Relaxed structures: Ca2MgNi2

In Ca2MgNi2, every Mg atom was replaced by Zn, Cd or In. Each began in the structure of Ca2MgNi2, and the atoms and the lattice relaxed within its symmetry.

Ca2MgNi2 (Immm), relaxed in BEEF-vdW (VASP):
{"group": "Immm", "cell": {"a": 4.201, "b": 5.774, "c": 8.93}, "sites": [["Ca", "4i", 0, 0, 0.2984], ["Mg", "2b", 0, 0.5, 0.5], ["Ni", "4g", 0, 0.2891, 0]]}

Ca2MgNi2 (Immm), relaxed in vdW-DF-cx (VASP):
{"group": "Immm", "cell": {"a": 4.14, "b": 5.647, "c": 8.751}, "sites": [["Ca", "4i", 0, 0, 0.2979], ["Mg", "2b", 0, 0.5, 0.5], ["Ni", "4g", 0, 0.2907, 0]]}

Ca2MgNi2 (Immm), relaxed in HSE06 (our DFT code):
{"group": "Immm", "cell": {"a": 4.119, "b": 5.752, "c": 8.914}, "sites": [["Ca", "4i", 0, 0, 0.3003], ["Mg", "2b", 0, 0.5, 0.5], ["Ni", "4g", 0, 0.2864, 0]]}

Ca2MgNi2 (Immm), relaxed in LDA (CP2K):
{"group": "Immm", "cell": {"a": 4.105, "b": 5.559, "c": 8.609}, "sites": [["Ca", "4i", 0, 0, 0.2968], ["Mg", "2b", 0, 0.5, 0.5], ["Ni", "4g", 0, 0.2967, 0]]}

Ca2ZnNi2 (Immm), relaxed in vdW-DF-cx (VASP):
{"group": "Immm", "cell": {"a": 4.11, "b": 5.249, "c": 8.605}, "sites": [["Ca", "4i", 0, 0, 0.3011], ["Ni", "4g", 0, 0.2619, 0], ["Zn", "2b", 0, 0.5, 0.5]]}

Ca2ZnNi2 (Immm), relaxed in HSE06 (our DFT code):
{"group": "Immm", "cell": {"a": 4.12, "b": 5.422, "c": 8.696}, "sites": [["Ca", "4i", 0, 0, 0.3021], ["Ni", "4g", 0, 0.2567, 0], ["Zn", "2b", 0, 0.5, 0.5]]}

Ca2ZnNi2 (Immm), relaxed in LDA (CP2K):
{"group": "Immm", "cell": {"a": 4.061, "b": 5.074, "c": 8.548}, "sites": [["Ca", "4i", 0, 0, 0.3026], ["Ni", "4g", 0, 0.2582, 0], ["Zn", "2b", 0, 0.5, 0.5]]}

Ca2CdNi2 (Immm), relaxed in PBEsol (our DFT code):
{"group": "Immm", "cell": {"a": 4.222, "b": 5.508, "c": 8.562}, "sites": [["Ca", "4i", 0, 0, 0.2968], ["Cd", "2b", 0, 0.5, 0.5], ["Ni", "4g", 0, 0.2874, 0]]}

Ca2CdNi2 (Immm), relaxed in vdW-DF-cx (VASP):
{"group": "Immm", "cell": {"a": 4.239, "b": 5.557, "c": 8.518}, "sites": [["Ca", "4i", 0, 0, 0.2962], ["Cd", "2b", 0, 0.5, 0.5], ["Ni", "4g", 0, 0.289, 0]]}

Ca2CdNi2 (Immm), relaxed in HSE06 (our DFT code):
{"group": "Immm", "cell": {"a": 4.267, "b": 5.689, "c": 8.609}, "sites": [["Ca", "4i", 0, 0, 0.2973], ["Cd", "2b", 0, 0.5, 0.5], ["Ni", "4g", 0, 0.2872, 0]]}

Ca2CdNi2 (Immm), relaxed in LDA (CP2K):
{"group": "Immm", "cell": {"a": 4.17, "b": 5.434, "c": 8.444}, "sites": [["Ca", "4i", 0, 0, 0.2959], ["Cd", "2b", 0, 0.5, 0.5], ["Ni", "4g", 0, 0.2884, 0]]}

Ca2InNi2 (Immm), relaxed in PBEsol (our DFT code):
{"group": "Immm", "cell": {"a": 4.209, "b": 5.5, "c": 8.739}, "sites": [["Ca", "4i", 0, 0, 0.2988], ["In", "2b", 0, 0.5, 0.5], ["Ni", "4g", 0, 0.282, 0]]}

Ca2InNi2 (Immm), relaxed in BEEF-vdW (VASP):
{"group": "Immm", "cell": {"a": 4.31, "b": 5.699, "c": 8.868}, "sites": [["Ca", "4i", 0, 0, 0.2989], ["In", "2b", 0, 0.5, 0.5], ["Ni", "4g", 0, 0.2836, 0]]}

Ca2InNi2 (Immm), relaxed in vdW-DF-cx (VASP):
{"group": "Immm", "cell": {"a": 4.226, "b": 5.536, "c": 8.694}, "sites": [["Ca", "4i", 0, 0, 0.2982], ["In", "2b", 0, 0.5, 0.5], ["Ni", "4g", 0, 0.2829, 0]]}

Ca2InNi2 (Immm), relaxed in HSE06 (our DFT code):
{"group": "Immm", "cell": {"a": 4.236, "b": 5.651, "c": 8.839}, "sites": [["Ca", "4i", 0, 0, 0.3014], ["In", "2b", 0, 0.5, 0.5], ["Ni", "4g", 0, 0.2717, 0]]}

Ca2InNi2 (Immm), relaxed in LDA (CP2K):
{"group": "Immm", "cell": {"a": 4.168, "b": 5.394, "c": 8.603}, "sites": [["Ca", "4i", 0, 0, 0.2977], ["In", "2b", 0, 0.5, 0.5], ["Ni", "4g", 0, 0.284, 0]]}

Ca2ZnNi2 (Immm), held on the lattice of Ca2MgNi2, relaxed in r2SCAN (our DFT code):
{"group": "Immm", "cell": {"a": 4.146, "b": 5.674, "c": 8.886}, "sites": [["Ca", "4i", 0, 0, 0.3083], ["Ni", "4g", 0, 0.2248, 0], ["Zn", "2b", 0, 0.5, 0.5]]}

Ca2ZnNi2 (Immm), held on the lattice of Ca2MgNi2, relaxed in PBEsol (our DFT code):
{"group": "Immm", "cell": {"a": 4.133, "b": 5.606, "c": 8.749}, "sites": [["Ca", "4i", 0, 0, 0.3058], ["Ni", "4g", 0, 0.2375, 0], ["Zn", "2b", 0, 0.5, 0.5]]}

Ca2ZnNi2 (Immm), held on the lattice of Ca2MgNi2, relaxed in vdW-DF-cx (VASP):
{"group": "Immm", "cell": {"a": 4.14, "b": 5.647, "c": 8.751}, "sites": [["Ca", "4i", 0, 0, 0.3014], ["Ni", "4g", 0, 0.2621, 0], ["Zn", "2b", 0, 0.5, 0.5]]}

Ca2ZnNi2 (Immm), held on the lattice of Ca2MgNi2, relaxed in HSE06 (our DFT code):
{"group": "Immm", "cell": {"a": 4.118, "b": 5.752, "c": 8.916}, "sites": [["Ca", "4i", 0, 0, 0.3056], ["Ni", "4g", 0, 0.2391, 0], ["Zn", "2b", 0, 0.5, 0.5]]}

Ca2ZnNi2 (Immm), held on the lattice of Ca2MgNi2, relaxed in LDA (CP2K):
{"group": "Immm", "cell": {"a": 4.105, "b": 5.559, "c": 8.608}, "sites": [["Ca", "4i", 0, 0, 0.3074], ["Ni", "4g", 0, 0.2268, 0], ["Zn", "2b", 0, 0.5, 0.5]]}
